BiNb2PS4 (P-3m1)

BiNb2PS4 was built from InNb2AsS4 (P-3m1; itself made from TaSnS2 by substitution) by replacing In by Bi, then replacing As by P.

Method
Structure relaxed by PBE in the program GPAW. Relaxed separately: the machine-learned potential PET-OMAD-S.

Computing times, on virtual CPUs of a shared server
Method | k-points | One run
PBE (GPAW) | 13×13×2 | 2.3 min on 2 CPUs
SCAN (VASP) | 13×13×2 | not given
PET-OMAD-S | n/a | under 1 s on 1 CPU
One run is the wall time to compute the 8-atom cell from scratch, at fixed geometry with those k-points, plus any analysis of its bands, orbitals and charges, which differs between methods.

A machine-learned potential finds that this structure, once disturbed, distorts and gains at least 129 meV per atom. The density of states is a broadened average over interpolated bands, and can be 20% or more from the value at the Fermi level itself. The formation energy's elemental references include orthorhombic P and the S8 molecule.

Structure
The crystal is trigonal (P-3m1). Its primitive cell in POSCAR format:
BiNb2PS4
1.0
3.3461 0 0
-1.673 2.8978 0
0 0 16.8002
S P Nb Bi
4 1 2 1
Direct
0 0 0.355
0 0 0.8296
0 0 0.1704
0 0 0.645
0 0 0.5
0.6667 0.3333 0.7373
0.3333 0.6667 0.2627
0 0 0

Stability
At 0 K, PET-OMAD-S finds it unstable, with imaginary vibration in a supercell of 32 atoms (down to 215i cm⁻¹).

Properties
Property | Method and value
Formation energy (eV/atom) | PBE gives −0.671, PET-OMAD-S gives −0.764
Volume per atom (Å³) | PBE gives 20.36, PET-OMAD-S gives 19.48
Bulk modulus (GPa) | PET-OMAD-S gives 88
Density of states at E_F (states/eV per atom) | PBE gives 0.31

It has no band gap in PBE, and the states at the Fermi level are mainly Nb d and P p.